Relaxed structures: Zn3SO2

Biaxial strain was applied to Zn3SO2 in the (001) plane. Positive strain is tensile. Indices refer to the conventional cell of the ordered crystal (Cmc21). The atoms and the rest of the lattice relaxed, so that the only stress is the imposed one.

Zn3SO2 (Cmc21), +0.5% biaxial strain in the (001) plane, relaxed in PBE (VASP):
{"group": "Cmc2_1", "cell": {"a": 10.488, "b": 6.0, "c": 5.596}, "sites": [["O", "8b", 0.1731, 0.1624, 0.1191], ["S", "4a", 0, 0.3202, 0.621], ["Zn", "4a", 0, 0.293, 0.0393], ["Zn", "8b", 0.1859, 0.1483, 0.4803]]}

Zn3SO2 (Cmc21), +1% biaxial strain in the (001) plane, relaxed in PBE (VASP):
{"group": "Cmc2_1", "cell": {"a": 10.54, "b": 6.03, "c": 5.573}, "sites": [["O", "8b", 0.1731, 0.1624, 0.1184], ["S", "4a", 0, 0.3204, 0.6195], ["Zn", "4a", 0, 0.2928, 0.0398], ["Zn", "8b", 0.1859, 0.1482, 0.4815]]}

Zn3SO2 (Cmc21), +1.5% biaxial strain in the (001) plane, relaxed in PBE (VASP):
{"group": "Cmc2_1", "cell": {"a": 10.592, "b": 6.06, "c": 5.549}, "sites": [["O", "8b", 0.173, 0.1623, 0.1177], ["S", "4a", 0, 0.3205, 0.618], ["Zn", "4a", 0, 0.2926, 0.0404], ["Zn", "8b", 0.186, 0.1482, 0.4827]]}

Zn3SO2 (Cmc21), +1.5% biaxial strain in the (001) plane, other dimensions held, relaxed in PBE (VASP):
{"group": "Cmc2_1", "cell": {"a": 10.592, "b": 6.06, "c": 5.619}, "sites": [["O", "8b", 0.173, 0.1621, 0.1188], ["S", "4a", 0, 0.3207, 0.6201], ["Zn", "4a", 0, 0.2925, 0.0389], ["Zn", "8b", 0.1858, 0.1486, 0.4813]]}
